Relaxed structures: ZrSi2

In ZrSi2, one Si atom in 20 (next to 2 Si and 6 Zr) was replaced by Co, Ni or Zn. All runs used one cell of 30 atoms, in which the atoms and the lattice relaxed.

ZrSi2 (C2/c), relaxed in r2SCAN+rVV10:
{"group": "C2/c", "cell": {"a": 3.683, "b": 14.819, "c": 3.66, "beta": 90.08}, "sites": [["Si", "4e", 0, 0.2503, 0.25], ["Si", "4e", 0, 0.448, 0.75], ["Zr", "4e", 0, 0.1057, 0.75]]}

ZrSi2 (C2/c), relaxed in HISS:
{"group": "C2/c", "cell": {"a": 3.672, "b": 14.756, "c": 3.64, "beta": 90.08}, "sites": [["Si", "4e", 0, 0.2505, 0.25], ["Si", "4e", 0, 0.4477, 0.75], ["Zr", "4e", 0, 0.1058, 0.75]]}

Co substituting for Si (next to 2 Si and 6 Zr) in ZrSi2 (C2/c), 1 in 20, spin-polarized, relaxed in r2SCAN:
30
Lattice="3.6831 0 -7.3681 7.3649 0 3.6835 1.8415 -7.4107 -3.6841" pbc="T T T"
Si 5.529 -3.7 -8.291
Si 7.371 -6.767 -8.236
Zr 5.516 -5.844 -6.452
Si 3.68 -3.709 -6.451
Si 5.518 -0.735 -6.462
Zr 9.215 -5.844 -6.442
Si 7.366 -3.709 -6.447
Si 7.36 -6.767 -4.659
Si 3.683 -6.63 -4.614
Si 11.048 -6.643 -4.606
Si 5.525 -3.687 -4.597
Si 9.202 -3.7 -4.604
Zr 7.379 -1.553 -4.641
Zr 11.048 -1.555 -4.606
Zr 3.662 -1.549 -4.646
Zr 1.852 -5.852 -2.752
Zr 5.524 -5.853 -2.763
Zr 9.197 -5.852 -2.775
Si 3.71 -3.675 -2.764
Si 7.338 -3.675 -2.762
Co 5.524 -0.801 -2.763
Si 1.878 -0.75 -2.761
Si 9.17 -0.75 -2.766
Si 7.365 -6.63 -0.912
Si 5.524 -3.687 -0.93
Si 9.207 -3.696 -0.922
Zr 3.669 -1.553 -0.886
Zr 7.387 -1.549 -0.88
Si 7.368 -3.709 0.924
Si 5.53 -0.735 0.935

Co substituting for Si (next to 2 Si and 6 Zr) in ZrSi2 (C2/c), 1 in 20, spin-polarized, relaxed in PBEsol:
30
Lattice="3.6861 0 -7.3332 7.3728 0 3.667 1.8431 -7.2209 -3.6666" pbc="T T T"
Si 7.378 -6.579 -8.196
Si 5.535 -3.604 -8.246
Zr 5.522 -5.724 -6.42
Zr 9.223 -5.724 -6.413
Si 3.683 -3.606 -6.414
Si 7.373 -3.61 -6.416
Si 5.531 -0.78 -6.435
Si 7.367 -6.579 -4.637
Si 3.684 -6.426 -4.591
Si 11.059 -6.43 -4.583
Si 5.527 -3.592 -4.564
Si 9.21 -3.604 -4.586
Zr 3.676 -1.479 -4.589
Zr 7.379 -1.484 -4.583
Zr 11.059 -1.497 -4.583
Zr 9.207 -5.722 -2.762
Si 3.715 -3.58 -2.751
Si 1.853 -0.783 -2.753
Zr 1.852 -5.722 -2.737
Zr 5.529 -5.734 -2.75
Si 7.344 -3.58 -2.748
Si 9.205 -0.783 -2.747
Co 5.529 -0.727 -2.75
Si 7.375 -6.426 -0.908
Si 5.532 -3.592 -0.935
Si 9.216 -3.595 -0.916
Zr 3.68 -1.484 -0.917
Zr 7.383 -1.479 -0.911
Si 7.376 -3.606 0.915
Si 5.528 -0.78 0.935

Co substituting for Si (next to 2 Si and 6 Zr) in ZrSi2 (C2/c), 1 in 20, spin-polarized, relaxed in r2SCAN+rVV10:
30
Lattice="3.679 0 -7.3578 7.3562 0 3.6781 1.8395 -7.3815 -3.6789" pbc="T T T"
Si 5.523 -3.685 -8.279
Si 7.363 -6.736 -8.225
Si 5.512 -0.738 -6.452
Zr 5.51 -5.825 -6.443
Zr 9.204 -5.825 -6.434
Si 3.676 -3.694 -6.442
Si 7.357 -3.695 -6.438
Si 7.352 -6.736 -4.652
Si 3.679 -6.599 -4.608
Si 11.035 -6.612 -4.599
Si 5.518 -3.672 -4.59
Si 9.191 -3.685 -4.598
Zr 3.658 -1.54 -4.638
Zr 7.37 -1.543 -4.633
Zr 11.035 -1.546 -4.599
Zr 5.518 -5.834 -2.76
Zr 9.186 -5.833 -2.771
Si 3.706 -3.66 -2.76
Si 7.33 -3.66 -2.759
Si 1.875 -0.752 -2.757
Co 5.518 -0.8 -2.76
Si 9.16 -0.752 -2.762
Zr 1.849 -5.833 -2.748
Si 7.356 -6.599 -0.911
Si 5.517 -3.672 -0.929
Si 9.196 -3.682 -0.921
Zr 3.665 -1.543 -0.886
Zr 7.377 -1.54 -0.881
Si 7.359 -3.694 0.923
Si 5.523 -0.738 0.933

Co substituting for Si (next to 2 Si and 6 Zr) in ZrSi2 (C2/c), 1 in 20, spin-polarized, relaxed in HSE06:
30
Lattice="3.6828 0 -7.3537 7.3605 0 3.6744 1.8414 -7.351 -3.6769" pbc="T T T"
Si 5.528 -3.672 -8.273
Si 7.369 -6.683 -8.233
Zr 5.51 -5.801 -6.439
Zr 9.217 -5.801 -6.433
Si 3.68 -3.68 -6.441
Si 7.363 -3.685 -6.436
Si 5.513 -0.751 -6.442
Si 7.357 -6.683 -4.638
Si 3.683 -6.558 -4.603
Si 11.044 -6.572 -4.598
Si 5.525 -3.655 -4.593
Si 9.199 -3.672 -4.598
Zr 3.65 -1.536 -4.65
Zr 7.388 -1.54 -4.648
Zr 11.044 -1.539 -4.598
Zr 5.522 -5.804 -2.759
Zr 9.194 -5.809 -2.768
Si 3.707 -3.642 -2.759
Si 7.337 -3.642 -2.758
Si 1.887 -0.764 -2.752
Co 5.522 -0.817 -2.759
Si 9.157 -0.764 -2.766
Zr 1.85 -5.809 -2.75
Si 7.361 -6.558 -0.914
Si 5.519 -3.655 -0.925
Si 9.202 -3.668 -0.922
Zr 3.656 -1.54 -0.869
Zr 7.394 -1.536 -0.868
Si 7.364 -3.68 0.923
Si 5.531 -0.751 0.925

Co substituting for Si (next to 2 Si and 6 Zr) in ZrSi2 (C2/c), 1 in 20, spin-polarized, relaxed in HISS:
30
Lattice="3.6728 0 -7.3338 7.343 0 3.6657 1.8364 -7.3487 -3.6669" pbc="T T T"
Si 5.513 -3.671 -8.25
Si 7.35 -6.687 -8.214
Zr 5.497 -5.797 -6.421
Zr 9.192 -5.797 -6.414
Si 3.67 -3.681 -6.424
Si 7.344 -3.683 -6.418
Si 5.498 -0.74 -6.424
Si 7.339 -6.687 -4.621
Si 3.674 -6.566 -4.591
Si 11.016 -6.581 -4.585
Si 5.511 -3.654 -4.581
Si 9.176 -3.671 -4.585
Zr 3.636 -1.538 -4.643
Zr 7.371 -1.541 -4.64
Zr 11.016 -1.539 -4.585
Zr 5.508 -5.797 -2.751
Zr 9.171 -5.805 -2.759
Si 3.698 -3.639 -2.753
Co 5.508 -0.815 -2.751
Si 9.131 -0.754 -2.758
Zr 1.845 -5.805 -2.743
Si 7.319 -3.639 -2.749
Si 1.885 -0.754 -2.744
Si 7.342 -6.566 -0.91
Si 5.505 -3.654 -0.92
Si 9.18 -3.667 -0.918
Zr 3.645 -1.541 -0.861
Zr 7.38 -1.538 -0.858
Si 7.346 -3.681 0.923
Si 5.518 -0.74 0.923

Ni substituting for Si (next to 2 Si and 6 Zr) in ZrSi2 (C2/c), 1 in 20, relaxed in r2SCAN:
30
Lattice="3.6919 0 -7.3446 7.388 0 3.6745 1.8459 -7.3973 -3.6723" pbc="T T T"
Si 5.543 -3.694 -8.259
Si 7.389 -6.772 -8.205
Zr 5.52 -5.838 -6.427
Zr 9.251 -5.838 -6.424
Si 3.687 -3.701 -6.426
Si 7.386 -3.708 -6.426
Si 5.537 -0.747 -6.439
Si 7.382 -6.772 -4.646
Si 3.689 -6.62 -4.599
Si 11.08 -6.63 -4.588
Si 5.539 -3.681 -4.581
Si 9.228 -3.694 -4.592
Zr 11.08 -1.554 -4.588
Zr 3.675 -1.542 -4.606
Zr 7.398 -1.548 -4.606
Zr 5.54 -5.848 -2.753
Zr 9.224 -5.844 -2.767
Si 3.722 -3.67 -2.754
Si 7.357 -3.67 -2.753
Si 1.869 -0.758 -2.755
Si 9.211 -0.758 -2.751
Ni 5.54 -0.703 -2.753
Zr 1.855 -5.844 -2.74
Si 7.391 -6.62 -0.908
Si 5.541 -3.681 -0.925
Si 9.234 -3.685 -0.916
Zr 3.681 -1.548 -0.9
Zr 7.404 -1.542 -0.9
Si 7.393 -3.701 0.919
Si 5.543 -0.747 0.933

Ni substituting for Si (next to 2 Si and 6 Zr) in ZrSi2 (C2/c), 1 in 20, relaxed in PBEsol:
30
Lattice="3.683 0 -7.3251 7.3654 0 3.6624 1.8415 -7.2411 -3.6626" pbc="T T T"
Si 7.372 -6.59 -8.186
Si 5.53 -3.617 -8.237
Zr 5.506 -5.731 -6.411
Zr 9.226 -5.731 -6.408
Si 3.675 -3.619 -6.41
Si 7.366 -3.628 -6.41
Si 5.524 -0.778 -6.419
Si 7.36 -6.59 -4.633
Si 11.048 -6.453 -4.578
Si 3.68 -6.445 -4.584
Si 5.524 -3.604 -4.568
Si 9.201 -3.617 -4.582
Zr 3.666 -1.494 -4.591
Zr 7.377 -1.498 -4.59
Zr 11.048 -1.503 -4.578
Zr 9.198 -5.737 -2.759
Zr 1.85 -5.737 -2.735
Zr 5.524 -5.744 -2.747
Si 3.714 -3.589 -2.747
Si 7.335 -3.589 -2.747
Si 1.861 -0.78 -2.747
Si 9.188 -0.78 -2.747
Ni 5.524 -0.714 -2.747
Si 7.368 -6.445 -0.91
Si 5.524 -3.604 -0.926
Si 9.207 -3.609 -0.916
Zr 3.672 -1.498 -0.904
Zr 7.382 -1.494 -0.903
Si 7.373 -3.619 0.916
Si 5.525 -0.778 0.925

Ni substituting for Si (next to 2 Si and 6 Zr) in ZrSi2 (C2/c), 1 in 20, relaxed in r2SCAN+rVV10:
30
Lattice="3.6876 0 -7.3361 7.3787 0 3.6698 1.8438 -7.3669 -3.668" pbc="T T T"
Si 7.381 -6.739 -8.195
Si 5.537 -3.679 -8.249
Zr 5.514 -5.818 -6.419
Zr 9.24 -5.818 -6.417
Si 3.682 -3.685 -6.418
Si 7.377 -3.693 -6.418
Si 5.53 -0.751 -6.431
Si 7.373 -6.739 -4.641
Si 3.684 -6.589 -4.593
Si 11.066 -6.597 -4.583
Si 5.532 -3.666 -4.575
Si 9.217 -3.679 -4.587
Zr 3.671 -1.533 -4.6
Zr 7.389 -1.538 -4.599
Zr 11.066 -1.544 -4.583
Zr 5.533 -5.827 -2.75
Zr 9.213 -5.823 -2.764
Si 3.718 -3.654 -2.75
Si 1.866 -0.76 -2.752
Ni 5.533 -0.707 -2.75
Zr 1.853 -5.823 -2.737
Si 7.348 -3.654 -2.75
Si 9.2 -0.76 -2.748
Si 7.382 -6.589 -0.908
Si 5.534 -3.666 -0.925
Si 9.222 -3.67 -0.915
Zr 3.677 -1.538 -0.901
Zr 7.395 -1.533 -0.901
Si 7.384 -3.685 0.918
Si 5.536 -0.751 0.93

Ni substituting for Si (next to 2 Si and 6 Zr) in ZrSi2 (C2/c), 1 in 20, relaxed in HSE06:
30
Lattice="3.688 0 -7.3234 7.3818 0 3.6647 1.844 -7.3371 -3.6617" pbc="T T T"
Si 7.383 -6.711 -8.18
Si 5.538 -3.665 -8.234
Zr 5.513 -5.797 -6.408
Zr 9.245 -5.797 -6.405
Si 3.681 -3.67 -6.408
Si 7.379 -3.682 -6.407
Si 5.529 -0.759 -6.419
Si 7.375 -6.711 -4.633
Si 11.069 -6.558 -4.574
Si 3.684 -6.546 -4.584
Si 5.534 -3.65 -4.569
Si 9.219 -3.665 -4.58
Zr 3.666 -1.525 -4.598
Zr 7.395 -1.532 -4.601
Zr 11.069 -1.538 -4.574
Zr 9.216 -5.799 -2.758
Zr 1.853 -5.799 -2.731
Zr 5.535 -5.802 -2.745
Si 3.722 -3.637 -2.745
Si 7.347 -3.637 -2.745
Si 1.871 -0.767 -2.745
Si 9.198 -0.767 -2.745
Ni 5.535 -0.704 -2.745
Si 7.385 -6.546 -0.906
Si 5.535 -3.65 -0.921
Si 9.226 -3.654 -0.913
Zr 3.674 -1.532 -0.889
Zr 7.404 -1.525 -0.892
Si 7.389 -3.67 0.918
Si 5.541 -0.759 0.929

Ni substituting for Si (next to 2 Si and 6 Zr) in ZrSi2 (C2/c), 1 in 20, relaxed in HISS:
30
Lattice="3.6768 0 -7.2994 7.3609 0 3.6534 1.8384 -7.3381 -3.6497" pbc="T T T"
Si 7.36 -6.724 -8.155
Si 5.521 -3.665 -8.206
Zr 5.496 -5.797 -6.386
Zr 9.218 -5.797 -6.385
Si 3.671 -3.671 -6.387
Si 7.357 -3.684 -6.385
Si 5.511 -0.747 -6.399
Si 7.354 -6.724 -4.615
Si 3.673 -6.556 -4.57
Si 11.037 -6.568 -4.559
Si 5.518 -3.651 -4.554
Si 9.193 -3.665 -4.565
Zr 3.654 -1.527 -4.585
Zr 7.374 -1.534 -4.589
Zr 11.037 -1.54 -4.559
Zr 1.848 -5.797 -2.722
Zr 5.519 -5.8 -2.736
Zr 9.189 -5.797 -2.749
Si 3.71 -3.639 -2.736
Si 7.327 -3.639 -2.735
Si 1.867 -0.758 -2.736
Si 9.17 -0.758 -2.735
Ni 5.519 -0.692 -2.736
Si 7.364 -6.556 -0.902
Si 5.519 -3.651 -0.917
Si 9.199 -3.655 -0.909
Zr 3.663 -1.534 -0.882
Zr 7.383 -1.527 -0.886
Si 7.366 -3.671 0.916
Si 5.526 -0.747 0.927

Zn substituting for Si (next to 2 Si and 6 Zr) in ZrSi2 (C2/c), 1 in 20, relaxed in r2SCAN:
30
Lattice="3.6954 0 -7.3633 7.3839 0 3.6782 1.8477 -7.4103 -3.6817" pbc="T T T"
Si 7.393 -6.707 -8.26
Si 5.544 -3.701 -8.285
Zr 5.53 -5.836 -6.444
Zr 9.245 -5.836 -6.445
Si 3.694 -3.712 -6.447
Si 7.388 -3.708 -6.444
Si 5.536 -0.754 -6.442
Si 7.382 -6.707 -4.629
Si 3.695 -6.636 -4.603
Si 11.08 -6.64 -4.605
Si 5.544 -3.683 -4.605
Si 9.231 -3.701 -4.604
Zr 3.662 -1.558 -4.647
Zr 7.415 -1.558 -4.643
Zr 11.08 -1.557 -4.605
Zr 1.853 -5.848 -2.758
Zr 5.54 -5.836 -2.763
Zr 9.228 -5.848 -2.768
Si 3.703 -3.678 -2.764
Si 7.377 -3.678 -2.762
Zn 5.54 -0.855 -2.763
Si 1.879 -0.758 -2.756
Si 9.201 -0.758 -2.769
Si 7.385 -6.636 -0.922
Si 5.536 -3.683 -0.921
Si 9.232 -3.698 -0.924
Zr 3.665 -1.558 -0.882
Zr 7.418 -1.558 -0.879
Si 7.386 -3.712 0.922
Si 5.544 -0.754 0.916

Zn substituting for Si (next to 2 Si and 6 Zr) in ZrSi2 (C2/c), 1 in 20, relaxed in PBEsol:
30
Lattice="3.6816 0 -7.3426 7.3572 0 3.6684 1.8408 -7.2619 -3.6713" pbc="T T T"
Si 5.524 -3.629 -8.26
Si 7.366 -6.541 -8.237
Zr 5.509 -5.736 -6.427
Zr 9.212 -5.736 -6.426
Si 3.679 -3.636 -6.43
Si 7.36 -3.634 -6.426
Si 5.515 -0.777 -6.422
Si 3.681 -6.466 -4.589
Si 7.355 -6.541 -4.616
Si 11.039 -6.471 -4.592
Si 5.523 -3.611 -4.592
Si 9.197 -3.629 -4.592
Zr 3.647 -1.511 -4.632
Zr 7.389 -1.51 -4.629
Zr 11.039 -1.508 -4.592
Zr 5.52 -5.736 -2.755
Zr 9.194 -5.746 -2.76
Si 3.691 -3.601 -2.755
Si 7.349 -3.601 -2.755
Zn 5.52 -0.872 -2.755
Si 9.167 -0.778 -2.763
Zr 1.845 -5.746 -2.75
Si 1.872 -0.778 -2.747
Si 7.358 -6.466 -0.92
Si 5.517 -3.611 -0.918
Si 9.198 -3.626 -0.921
Zr 3.651 -1.51 -0.88
Zr 7.392 -1.511 -0.877
Si 7.36 -3.636 0.92
Si 5.525 -0.777 0.913

Zn substituting for Si (next to 2 Si and 6 Zr) in ZrSi2 (C2/c), 1 in 20, relaxed in r2SCAN+rVV10:
30
Lattice="3.6903 0 -7.3545 7.3737 0 3.6738 1.8452 -7.3817 -3.6772" pbc="T T T"
Si 5.537 -3.687 -8.275
Si 7.383 -6.678 -8.249
Zr 5.523 -5.818 -6.436
Zr 9.232 -5.818 -6.437
Si 3.69 -3.697 -6.439
Si 7.378 -3.694 -6.437
Si 5.529 -0.756 -6.434
Si 7.372 -6.678 -4.624
Si 3.69 -6.605 -4.597
Si 11.064 -6.609 -4.6
Si 5.536 -3.668 -4.599
Si 9.219 -3.687 -4.599
Zr 3.657 -1.549 -4.64
Zr 7.405 -1.548 -4.637
Zr 11.064 -1.548 -4.6
Zr 1.85 -5.828 -2.754
Zr 5.532 -5.817 -2.759
Zr 9.215 -5.828 -2.765
Si 3.698 -3.664 -2.76
Si 7.367 -3.664 -2.759
Zn 5.532 -0.857 -2.759
Si 1.876 -0.759 -2.753
Si 9.189 -0.759 -2.766
Si 7.375 -6.605 -0.921
Si 5.529 -3.668 -0.92
Si 9.219 -3.684 -0.923
Zr 3.66 -1.548 -0.882
Zr 7.408 -1.549 -0.879
Si 7.375 -3.697 0.92
Si 5.536 -0.756 0.915

Zn substituting for Si (next to 2 Si and 6 Zr) in ZrSi2 (C2/c), 1 in 20, relaxed in HSE06:
30
Lattice="3.6922 0 -7.3484 7.3763 0 3.6702 1.8461 -7.3465 -3.6742" pbc="T T T"
Si 5.539 -3.669 -8.267
Si 7.387 -6.635 -8.245
Zr 5.525 -5.793 -6.432
Zr 9.236 -5.793 -6.432
Si 3.691 -3.68 -6.435
Si 7.381 -3.677 -6.432
Si 5.53 -0.765 -6.427
Si 3.692 -6.559 -4.593
Si 7.375 -6.635 -4.619
Si 11.069 -6.563 -4.597
Si 9.222 -3.669 -4.596
Si 5.539 -3.649 -4.597
Zr 3.653 -1.539 -4.644
Zr 7.413 -1.538 -4.64
Zr 11.069 -1.538 -4.597
Zr 1.85 -5.801 -2.752
Zr 5.535 -5.787 -2.757
Zr 9.219 -5.801 -2.763
Si 3.699 -3.644 -2.758
Si 7.37 -3.644 -2.757
Zn 5.535 -0.887 -2.757
Si 9.189 -0.768 -2.766
Si 1.88 -0.768 -2.749
Si 7.378 -6.559 -0.922
Si 9.223 -3.666 -0.922
Si 5.53 -3.649 -0.918
Zr 3.656 -1.538 -0.875
Zr 7.416 -1.539 -0.871
Si 7.378 -3.68 0.92
Si 5.539 -0.765 0.912

Zn substituting for Si (next to 2 Si and 6 Zr) in ZrSi2 (C2/c), 1 in 20, relaxed in HISS:
30
Lattice="3.6813 0 -7.322 7.3555 0 3.6574 1.8406 -7.3484 -3.661" pbc="T T T"
Si 7.365 -6.645 -8.216
Si 5.523 -3.669 -8.238
Zr 5.51 -5.792 -6.408
Zr 9.209 -5.792 -6.409
Si 3.681 -3.682 -6.411
Si 7.359 -3.678 -6.408
Si 5.515 -0.756 -6.405
Si 3.681 -6.571 -4.578
Si 7.354 -6.645 -4.601
Si 11.037 -6.575 -4.58
Si 9.196 -3.669 -4.578
Si 5.523 -3.65 -4.58
Zr 3.644 -1.542 -4.626
Zr 7.39 -1.541 -4.622
Zr 11.037 -1.541 -4.58
Zr 9.192 -5.801 -2.753
Si 9.164 -0.759 -2.754
Zr 1.845 -5.801 -2.742
Zr 5.519 -5.786 -2.747
Si 3.687 -3.647 -2.749
Si 7.35 -3.647 -2.746
Zn 5.519 -0.869 -2.747
Si 1.873 -0.759 -2.74
Si 7.357 -6.571 -0.917
Si 9.196 -3.667 -0.919
Si 5.514 -3.65 -0.914
Zr 3.648 -1.541 -0.873
Zr 7.394 -1.542 -0.868
Si 7.357 -3.682 0.917
Si 5.523 -0.756 0.91
